Relaxed structures: HfTiO4

Films of HfTiO4 with (001) faces were cut to different thicknesses. Each has the bulk's composition, and bare surfaces. Indices refer to the conventional cell of the ordered crystal (C2/m). The in-plane lattice was held at the bulk's, and all atoms relaxed.

The (001) surface of HfTiO4 (C2/m), 7.2 Å film, relaxed in PBEsol (Quantum ESPRESSO):
12
Lattice="3.8848 0 0 -1.9424 5.3833 0 0 0 18.9216" pbc="T T F"
O 0 2.173 6.546
O 0 5.235 7.185
Hf 0 0.422 7.491
Ti 0 3.332 7.916
O 1.942 3.73 7.927
O 0 1.614 9.021
O 0 3.995 9.901
O 1.942 1.879 10.995
Ti 0 2.276 11.006
Hf 0 5.187 11.431
O 0 0.373 11.736
O 0 3.435 12.376

The (001) surface of HfTiO4 (C2/m), 21.7 Å film, relaxed in PBEsol (Quantum ESPRESSO):
36
Lattice="3.8848 0 0 -1.9424 5.3833 0 0 0 33.4123" pbc="T T F"
O 0 2.205 6.565
O 0 5.192 7.149
Hf 0 0.392 7.412
Ti 0 3.317 7.988
O 1.942 3.735 7.994
O 0 1.519 8.973
O 0 3.795 10.022
Ti 0 2.066 10.876
O 1.942 1.682 10.986
O 0 0.167 11.514
Hf 0 5.052 11.668
O 0 3.077 12.462
O 0 5.274 13.737
Hf 0 3.292 14.51
O 1.942 2.789 14.676
O 0 1.289 15.228
Ti 1.942 0.927 15.351
O 0 4.51 16.146
O 1.942 1.324 17.267
Ti 0 4.907 18.062
O 1.942 4.545 18.184
O 0 3.045 18.737
Hf 1.942 2.541 18.902
O 1.942 0.559 19.676
O 1.942 2.757 20.95
Hf 1.942 0.781 21.745
O 0 0.283 21.898
O 0 4.152 22.427
Ti 1.942 3.768 22.536
O 1.942 2.038 23.39
O 1.942 4.314 24.44
O 0 2.098 25.419
Ti 1.942 2.517 25.425
Hf 0 0.059 26
O 1.942 0.642 26.263
O 1.942 3.629 26.847
